Ru3Ge (Pm-3m)

Ru3Ge was built from Fe3Ge (Pm-3m) by replacing Fe by Ru.

We optimised the atoms and lattice with plane-wave PBEsol in GPAW, keeping the symmetry. For comparison we relaxed it with the machine-learned potential PET-OMat-S.

Computing times, on virtual CPUs of a shared server
Method | k-points | One run
PBEsol (GPAW) | 11×11×11 | 78 s on 2 CPUs
r2SCAN (VASP) | 11×11×11 | not given
PET-OMat-S | n/a | under 1 s on 1 CPU
One run is the wall time to compute the 4-atom cell from scratch, at fixed geometry with those k-points, plus any analysis of its bands, orbitals and charges, which differs between methods.

A machine-learned potential finds that this structure, once disturbed, distorts and gains at least 144 meV per atom. The density of states is a broadened average over interpolated bands, and can be 20% or more from the value at the Fermi level itself. PBEsol: This metal's shear constants change too much with the k-mesh or smearing to give. The Fermi velocity is from interpolated bands, which at times puts it 10 to 20% too low.

The crystal is cubic (Pm-3m). Its primitive cell in extended XYZ format, in Å:
4
Lattice="3.7894 0 0 0 3.7894 0 0 0 3.7894" pbc="T T T"
Ru 0 1.895 1.895
Ru 1.895 1.895 0
Ru 1.895 0 1.895
Ge 0 0 0

At 0 K, PBEsol finds it unstable, with imaginary vibration at the zone centre (down to 86i cm⁻¹). In PBEsol it is unstable against its elements.

Formation energy (eV/atom): PBEsol gives 0.212, PET-OMat-S gives 0.219
Volume per atom (Å³): PBEsol gives 13.60, PET-OMat-S gives 14.18
Bulk modulus (GPa): PBEsol gives 275, PET-OMat-S gives 232
Density of states at E_F (states/eV per atom): PBEsol gives 1.77
Highest phonon at Γ (cm⁻¹): PBEsol gives 214, PET-OMat-S gives 210
Mean Fermi velocity (10⁵ m/s): PBEsol gives 2.5

It has no band gap in PBEsol, and the states at the Fermi level are mainly Ru d.